Relaxed structures: Dy2IrNi

In Dy2IrNi, every Dy atom was replaced by Ti, Y or Lu. Each began in the structure of Dy2IrNi, and the atoms and the lattice relaxed within its symmetry.

Dy2IrNi (Fm-3m), spin-polarized, relaxed in r2SCAN (VASP):
{"group": "Fm-3m", "cell": {"a": 6.755}, "sites": [["Dy", "8c", 0.25, 0.25, 0.25], ["Ir", "4b", 0, 0, 0.5], ["Ni", "4a", 0, 0, 0]]}

Ti2IrNi (Fm-3m), unstable to distortion according to a learned potential, relaxed in PBEsol (VASP):
{"group": "Fm-3m", "cell": {"a": 6.063}, "sites": [["Ir", "4b", 0, 0, 0.5], ["Ni", "4a", 0, 0, 0], ["Ti", "8c", 0.25, 0.25, 0.25]]}

Ti2IrNi (Fm-3m), unstable to distortion according to a learned potential, relaxed in r2SCAN (VASP):
{"group": "Fm-3m", "cell": {"a": 6.104}, "sites": [["Ir", "4b", 0, 0, 0.5], ["Ni", "4a", 0, 0, 0], ["Ti", "8c", 0.25, 0.25, 0.25]]}

Y2IrNi (Fm-3m), relaxed in PBEsol (VASP):
{"group": "Fm-3m", "cell": {"a": 6.726}, "sites": [["Ir", "4b", 0, 0, 0.5], ["Ni", "4a", 0, 0, 0], ["Y", "8c", 0.25, 0.25, 0.25]]}

Lu2IrNi (Fm-3m), relaxed in PBEsol (VASP):
{"group": "Fm-3m", "cell": {"a": 6.581}, "sites": [["Ir", "4b", 0, 0, 0.5], ["Lu", "8c", 0.25, 0.25, 0.25], ["Ni", "4a", 0, 0, 0]]}

Lu2IrNi (Fm-3m), relaxed in r2SCAN (VASP):
{"group": "Fm-3m", "cell": {"a": 6.633}, "sites": [["Ir", "4b", 0, 0, 0.5], ["Lu", "8c", 0.25, 0.25, 0.25], ["Ni", "4a", 0, 0, 0]]}

Lu2IrNi (Fm-3m), held on the lattice of Dy2IrNi, spin-polarized, relaxed in PBEsol (VASP):
{"group": "Fm-3m", "cell": {"a": 6.674}, "sites": [["Ir", "4b", 0, 0, 0.5], ["Lu", "8c", 0.25, 0.25, 0.25], ["Ni", "4a", 0, 0, 0]]}

Lu2IrNi (Fm-3m), held on the lattice of Dy2IrNi, spin-polarized, relaxed in r2SCAN (VASP):
{"group": "Fm-3m", "cell": {"a": 6.755}, "sites": [["Ir", "4b", 0, 0, 0.5], ["Lu", "8c", 0.25, 0.25, 0.25], ["Ni", "4a", 0, 0, 0]]}
